Monoclinic C7Sn from first principles

C7Sn was built from Ge7Si (Cm; itself made from Ge by substitution) by replacing Si by Sn, then replacing Ge by C.

How was it computed?
We optimised the atoms and lattice with plane-wave PBEsol, keeping the symmetry. For comparison we relaxed it with the machine-learned potential MACE-MPA-0.

Computing times, on virtual CPUs of a shared Intel Xeon (Granite Rapids) server
Method | k-points | One run
PBEsol | 14×9×14 | 3 min on 2 CPUs
r2SCAN | 14×9×14 | 7.8 min on 2 CPUs
MACE-MPA-0 | n/a | under 1 s on 1 CPU
One run is the wall time to compute the 8-atom cell from scratch, at fixed geometry with those k-points, plus any analysis of its bands, orbitals and charges, which differs between methods.

An atom moved by 1.0 Å as the cell relaxed, so its bonds may not be those that it was built with. The cell's proportions changed by 89% as it relaxed. A machine-learned potential finds that this structure, once disturbed, distorts and gains at least 205 meV per atom. The density of states is a broadened average over interpolated bands, and can be 20% or more from the value at the Fermi level itself. The formation energy's elemental references include diamond-cubic C.

Where are the atoms?
The crystal is monoclinic (Cm). Its primitive cell in fractional coordinates:
a, b, c = 2.528, 7.593, 4.79 Å; α, β, γ = 69.19°, 105.3°, 90°
Sn 0.7684 0.9276 0.5368
C 0.4481 0.3065 0.8961
C 0.1956 0.2293 0.3911
C 0.2723 0.3785 0.5445
C 0.0259 0.2866 0.0519
C 0.0096 0.7356 0.0191
C 0.7066 0.4848 0.4131
C 0.5736 0.6511 0.1473

What does the calculation predict?
Method | Formation energy (eV/atom) | Volume per atom (Å³) | Density of states at E_F (states/eV per atom) | Highest phonon at Γ (cm⁻¹)
PBEsol | 0.711 | 10.31 | 0.22 | 1457
MACE-MPA-0 | 0.609 | 10.71 | n/a | 1272

It has no band gap in PBEsol, and the states at the Fermi level are mainly C p. The tight-binding model GFN1-xTB disagrees on the volume per atom, giving 9.07 Å³.

What is known of its stability?
At 0 K, PBEsol finds it unstable against strain. In PBEsol it is unstable against its elements.